Relaxed structures: Sc3C2

In Sc3C2, every Sc atom was replaced by Ti, Lu or Hf. Each began in the structure of Sc3C2, and the atoms and the lattice relaxed within its symmetry.

Sc3C2 (P-3m1), relaxed in r2SCAN (our DFT code):
{"group": "P-3m1", "cell": {"a": 3.366, "c": 8.483}, "sites": [["C", "2d", "1/3", "2/3", 0.8287], ["Sc", "1a", 0, 0, 0], ["Sc", "2d", "1/3", "2/3", 0.2918]]}

Sc3C2 (P-3m1), relaxed in PBEsol (our DFT code):
{"group": "P-3m1", "cell": {"a": 3.332, "c": 8.36}, "sites": [["C", "2d", "1/3", "2/3", 0.828], ["Sc", "1a", 0, 0, 0], ["Sc", "2d", "1/3", "2/3", 0.2953]]}

Sc3C2 (P-3m1), relaxed in r2SCAN+SOC (our DFT code):
{"group": "P-3m1", "cell": {"a": 3.366, "c": 8.492}, "sites": [["C", "2d", "1/3", "2/3", 0.8289], ["Sc", "1a", 0, 0, 0], ["Sc", "2d", "1/3", "2/3", 0.2915]]}

Sc3C2 (P-3m1), relaxed in OFR2 (VASP):
{"group": "P-3m1", "cell": {"a": 3.354, "c": 8.366}, "sites": [["C", "2d", "1/3", "2/3", 0.8275], ["Sc", "1a", 0, 0, 0], ["Sc", "2d", "1/3", "2/3", 0.2959]]}

Sc3C2 (P-3m1), relaxed in HSEsol+SOC (our DFT code):
{"group": "P-3m1", "cell": {"a": 3.34, "c": 8.463}, "sites": [["C", "2d", "1/3", "2/3", 0.8296], ["Sc", "1a", 0, 0, 0], ["Sc", "2d", "1/3", "2/3", 0.2895]]}

Sc3C2 (P-3m1), relaxed in HSE06 (our DFT code):
{"group": "P-3m1", "cell": {"a": 3.363, "c": 8.528}, "sites": [["C", "2d", "1/3", "2/3", 0.8296], ["Sc", "1a", 0, 0, 0], ["Sc", "2d", "1/3", "2/3", 0.2886]]}

Ti3C2 (P-3m1), relaxed in r2SCAN (our DFT code):
{"group": "P-3m1", "cell": {"a": 3.088, "c": 7.308}, "sites": [["C", "2d", "1/3", "2/3", 0.8234], ["Ti", "1a", 0, 0, 0], ["Ti", "2d", "1/3", "2/3", 0.3209]]}

Ti3C2 (P-3m1), relaxed in PBEsol (our DFT code):
{"group": "P-3m1", "cell": {"a": 3.067, "c": 7.226}, "sites": [["C", "2d", "1/3", "2/3", 0.8236], ["Ti", "1a", 0, 0, 0], ["Ti", "2d", "1/3", "2/3", 0.3223]]}

Ti3C2 (P-3m1), relaxed in r2SCAN+SOC (our DFT code):
{"group": "P-3m1", "cell": {"a": 3.088, "c": 7.308}, "sites": [["C", "2d", "1/3", "2/3", 0.8234], ["Ti", "1a", 0, 0, 0], ["Ti", "2d", "1/3", "2/3", 0.3209]]}

Ti3C2 (P-3m1), relaxed in OFR2 (VASP):
{"group": "P-3m1", "cell": {"a": 3.08, "c": 7.269}, "sites": [["C", "2d", "1/3", "2/3", 0.8234], ["Ti", "1a", 0, 0, 0], ["Ti", "2d", "1/3", "2/3", 0.323]]}

Ti3C2 (P-3m1), relaxed in HSEsol+SOC (our DFT code):
{"group": "P-3m1", "cell": {"a": 3.052, "c": 7.224}, "sites": [["C", "2d", "1/3", "2/3", 0.8238], ["Ti", "1a", 0, 0, 0], ["Ti", "2d", "1/3", "2/3", 0.3205]]}

Ti3C2 (P-3m1), relaxed in HSE06 (our DFT code):
{"group": "P-3m1", "cell": {"a": 3.071, "c": 7.284}, "sites": [["C", "2d", "1/3", "2/3", 0.8238], ["Ti", "1a", 0, 0, 0], ["Ti", "2d", "1/3", "2/3", 0.3195]]}

Lu3C2 (P-3m1), relaxed in PBEsol (our DFT code):
{"group": "P-3m1", "cell": {"a": 3.475, "c": 8.715}, "sites": [["C", "2d", "1/3", "2/3", 0.8263], ["Lu", "1a", 0, 0, 0], ["Lu", "2d", "1/3", "2/3", 0.301]]}

Lu3C2 (P-3m1), relaxed in r2SCAN+SOC (our DFT code):
{"group": "P-3m1", "cell": {"a": 3.508, "c": 8.854}, "sites": [["C", "2d", "1/3", "2/3", 0.8273], ["Lu", "1a", 0, 0, 0], ["Lu", "2d", "1/3", "2/3", 0.2965]]}

Lu3C2 (P-3m1), relaxed in OFR2 (VASP):
{"group": "P-3m1", "cell": {"a": 3.489, "c": 8.703}, "sites": [["C", "2d", "1/3", "2/3", 0.8258], ["Lu", "1a", 0, 0, 0], ["Lu", "2d", "1/3", "2/3", 0.302]]}

Lu3C2 (P-3m1), relaxed in HSEsol+SOC (our DFT code):
{"group": "P-3m1", "cell": {"a": 3.505, "c": 8.929}, "sites": [["C", "2d", "1/3", "2/3", 0.8289], ["Lu", "1a", 0, 0, 0], ["Lu", "2d", "1/3", "2/3", 0.2923]]}

Lu3C2 (P-3m1), relaxed in HSE06 (our DFT code):
{"group": "P-3m1", "cell": {"a": 3.541, "c": 9.04}, "sites": [["C", "2d", "1/3", "2/3", 0.8292], ["Lu", "1a", 0, 0, 0], ["Lu", "2d", "1/3", "2/3", 0.2906]]}

Hf3C2 (P-3m1), relaxed in r2SCAN (our DFT code):
{"group": "P-3m1", "cell": {"a": 3.293, "c": 7.914}, "sites": [["C", "2d", "1/3", "2/3", 0.826], ["Hf", "1a", 0, 0, 0], ["Hf", "2d", "1/3", "2/3", 0.3219]]}

Hf3C2 (P-3m1), relaxed in PBEsol (our DFT code):
{"group": "P-3m1", "cell": {"a": 3.272, "c": 7.848}, "sites": [["C", "2d", "1/3", "2/3", 0.8261], ["Hf", "1a", 0, 0, 0], ["Hf", "2d", "1/3", "2/3", 0.3225]]}

Hf3C2 (P-3m1), relaxed in r2SCAN+SOC (our DFT code):
{"group": "P-3m1", "cell": {"a": 3.291, "c": 7.907}, "sites": [["C", "2d", "1/3", "2/3", 0.8259], ["Hf", "1a", 0, 0, 0], ["Hf", "2d", "1/3", "2/3", 0.322]]}

Hf3C2 (P-3m1), relaxed in OFR2 (VASP):
{"group": "P-3m1", "cell": {"a": 3.278, "c": 7.862}, "sites": [["C", "2d", "1/3", "2/3", 0.826], ["Hf", "1a", 0, 0, 0], ["Hf", "2d", "1/3", "2/3", 0.3232]]}

Hf3C2 (P-3m1), relaxed in HSEsol+SOC (our DFT code):
{"group": "P-3m1", "cell": {"a": 3.272, "c": 7.866}, "sites": [["C", "2d", "1/3", "2/3", 0.8262], ["Hf", "1a", 0, 0, 0], ["Hf", "2d", "1/3", "2/3", 0.3209]]}

Hf3C2 (P-3m1), relaxed in HSE06 (our DFT code):
{"group": "P-3m1", "cell": {"a": 3.296, "c": 7.93}, "sites": [["C", "2d", "1/3", "2/3", 0.8262], ["Hf", "1a", 0, 0, 0], ["Hf", "2d", "1/3", "2/3", 0.3202]]}

Lu3C2 (P-3m1), held on the lattice of Sc3C2, relaxed in r2SCAN (our DFT code):
{"group": "P-3m1", "cell": {"a": 3.366, "c": 8.485}, "sites": [["C", "2d", "1/3", "2/3", 0.8226], ["Lu", "1a", 0, 0, 0], ["Lu", "2d", "1/3", "2/3", 0.3124]]}

Lu3C2 (P-3m1), held on the lattice of Sc3C2, relaxed in PBEsol (our DFT code):
{"group": "P-3m1", "cell": {"a": 3.332, "c": 8.36}, "sites": [["C", "2d", "1/3", "2/3", 0.8221], ["Lu", "1a", 0, 0, 0], ["Lu", "2d", "1/3", "2/3", 0.3165]]}

Lu3C2 (P-3m1), held on the lattice of Sc3C2, relaxed in r2SCAN+SOC (our DFT code):
{"group": "P-3m1", "cell": {"a": 3.366, "c": 8.493}, "sites": [["C", "2d", "1/3", "2/3", 0.8226], ["Lu", "1a", 0, 0, 0], ["Lu", "2d", "1/3", "2/3", 0.3118]]}

Lu3C2 (P-3m1), held on the lattice of Sc3C2, relaxed in OFR2 (VASP):
{"group": "P-3m1", "cell": {"a": 3.354, "c": 8.358}, "sites": [["C", "2d", "1/3", "2/3", 0.8218], ["Lu", "1a", 0, 0, 0], ["Lu", "2d", "1/3", "2/3", 0.3168]]}

Lu3C2 (P-3m1), held on the lattice of Sc3C2, relaxed in HSEsol+SOC (our DFT code):
{"group": "P-3m1", "cell": {"a": 3.34, "c": 8.465}, "sites": [["C", "2d", "1/3", "2/3", 0.8224], ["Lu", "1a", 0, 0, 0], ["Lu", "2d", "1/3", "2/3", 0.3111]]}

Lu3C2 (P-3m1), held on the lattice of Sc3C2, relaxed in HSE06 (our DFT code):
{"group": "P-3m1", "cell": {"a": 3.364, "c": 8.532}, "sites": [["C", "2d", "1/3", "2/3", 0.8225], ["Lu", "1a", 0, 0, 0], ["Lu", "2d", "1/3", "2/3", 0.3104]]}
